Relaxed structures: MgZn2SSe2

In MgZn2SSe2, every Mg atom was replaced by Ca or Cd. Each began in the structure of MgZn2SSe2, and the atoms and the lattice relaxed within its symmetry.

MgZn2SSe2 (I-4m2), relaxed in PBEsol+D3(BJ) (GPAW):
{"group": "I-4m2", "cell": {"a": 3.932, "c": 16.899}, "sites": [["Mg", "2a", 0, 0, 0], ["S", "2d", 0, 0.5, 0.75], ["Se", "4f", 0, 0.5, 0.093], ["Zn", "4e", 0, 0, 0.324]]}

MgZn2SSe2 (I-4m2), relaxed in mBEEF (VASP):
{"group": "I-4m2", "cell": {"a": 4.016, "c": 17.189}, "sites": [["Mg", "2a", 0, 0, 0], ["S", "2d", 0, 0.5, 0.75], ["Se", "4f", 0, 0.5, 0.0905], ["Zn", "4e", 0, 0, 0.3262]]}

MgZn2SSe2 (I-4m2), relaxed in PBEsol+D3 (SIESTA):
{"group": "I-4m2", "cell": {"a": 3.975, "c": 17.014}, "sites": [["Mg", "2a", 0, 0, 0], ["S", "2d", 0, 0.5, 0.75], ["Se", "4f", 0, 0.5, 0.0924], ["Zn", "4e", 0, 0, 0.3239]]}

CaZn2SSe2 (I-4m2), unstable to distortion according to a learned potential, relaxed in PBEsol (Quantum ESPRESSO):
{"group": "I-4m2", "cell": {"a": 4.04, "c": 18.043}, "sites": [["Ca", "2a", 0, 0, 0], ["S", "2d", 0, 0.5, 0.75], ["Se", "4f", 0, 0.5, 0.1049], ["Zn", "4e", 0, 0, 0.3181]]}

CaZn2SSe2 (I-4m2), unstable to distortion according to a learned potential, relaxed in r2SCAN (VASP):
{"group": "I-4m2", "cell": {"a": 4.078, "c": 18.143}, "sites": [["Ca", "2a", 0, 0, 0], ["S", "2d", 0, 0.5, 0.75], ["Se", "4f", 0, 0.5, 0.1052], ["Zn", "4e", 0, 0, 0.318]]}

CaZn2SSe2 (I-4m2), unstable to distortion according to a learned potential, relaxed in PBEsol+D3(BJ) (GPAW):
{"group": "I-4m2", "cell": {"a": 3.994, "c": 17.952}, "sites": [["Ca", "2a", 0, 0, 0], ["S", "2d", 0, 0.5, 0.75], ["Se", "4f", 0, 0.5, 0.1051], ["Zn", "4e", 0, 0, 0.318]]}

CaZn2SSe2 (I-4m2), unstable to distortion according to a learned potential, relaxed in mBEEF (VASP):
{"group": "I-4m2", "cell": {"a": 4.159, "c": 17.998}, "sites": [["Ca", "2a", 0, 0, 0], ["S", "2d", 0, 0.5, 0.75], ["Se", "4f", 0, 0.5, 0.1058], ["Zn", "4e", 0, 0, 0.317]]}

CaZn2SSe2 (I-4m2), unstable to distortion according to a learned potential, relaxed in PBEsol+D3 (SIESTA):
{"group": "I-4m2", "cell": {"a": 4.048, "c": 17.972}, "sites": [["Ca", "2a", 0, 0, 0], ["S", "2d", 0, 0.5, 0.75], ["Se", "4f", 0, 0.5, 0.1037], ["Zn", "4e", 0, 0, 0.3179]]}

CdZn2SSe2 (I-4m2), relaxed in PBEsol+D3(BJ) (GPAW):
{"group": "I-4m2", "cell": {"a": 3.961, "c": 17.062}, "sites": [["Cd", "2a", 0, 0, 0], ["S", "2d", 0, 0.5, 0.75], ["Se", "4f", 0, 0.5, 0.0968], ["Zn", "4e", 0, 0, 0.3225]]}

CdZn2SSe2 (I-4m2), relaxed in mBEEF (VASP):
{"group": "I-4m2", "cell": {"a": 4.069, "c": 17.322}, "sites": [["Cd", "2a", 0, 0, 0], ["S", "2d", 0, 0.5, 0.75], ["Se", "4f", 0, 0.5, 0.0967], ["Zn", "4e", 0, 0, 0.3224]]}

CdZn2SSe2 (I-4m2), relaxed in PBEsol+D3 (SIESTA):
{"group": "I-4m2", "cell": {"a": 4.003, "c": 17.19}, "sites": [["Cd", "2a", 0, 0, 0], ["S", "2d", 0, 0.5, 0.75], ["Se", "4f", 0, 0.5, 0.0963], ["Zn", "4e", 0, 0, 0.3224]]}

CdZn2SSe2 (I-4m2), held on the lattice of MgZn2SSe2, relaxed in HSE06 (VASP):
{"group": "I-4m2", "cell": {"a": 4.012, "c": 17.155}, "sites": [["Cd", "2a", 0, 0, 0], ["S", "2d", 0, 0.5, 0.75], ["Se", "4f", 0, 0.5, 0.0966], ["Zn", "4e", 0, 0, 0.3228]]}

CdZn2SSe2 (I-4m2), held on the lattice of MgZn2SSe2, relaxed in r2SCAN (VASP):
{"group": "I-4m2", "cell": {"a": 3.995, "c": 17.061}, "sites": [["Cd", "2a", 0, 0, 0], ["S", "2d", 0, 0.5, 0.75], ["Se", "4f", 0, 0.5, 0.0974], ["Zn", "4e", 0, 0, 0.3222]]}

CdZn2SSe2 (I-4m2), held on the lattice of MgZn2SSe2, relaxed in PBEsol+D3(BJ) (GPAW):
{"group": "I-4m2", "cell": {"a": 3.932, "c": 16.9}, "sites": [["Cd", "2a", 0, 0, 0], ["S", "2d", 0, 0.5, 0.75], ["Se", "4f", 0, 0.5, 0.0969], ["Zn", "4e", 0, 0, 0.3224]]}

CdZn2SSe2 (I-4m2), held on the lattice of MgZn2SSe2, relaxed in mBEEF (VASP):
{"group": "I-4m2", "cell": {"a": 4.015, "c": 17.191}, "sites": [["Cd", "2a", 0, 0, 0], ["S", "2d", 0, 0.5, 0.75], ["Se", "4f", 0, 0.5, 0.0967], ["Zn", "4e", 0, 0, 0.3224]]}

CdZn2SSe2 (I-4m2), held on the lattice of MgZn2SSe2, relaxed in PBEsol+D3 (SIESTA):
{"group": "I-4m2", "cell": {"a": 3.975, "c": 17.015}, "sites": [["Cd", "2a", 0, 0, 0], ["S", "2d", 0, 0.5, 0.75], ["Se", "4f", 0, 0.5, 0.0966], ["Zn", "4e", 0, 0, 0.3221]]}
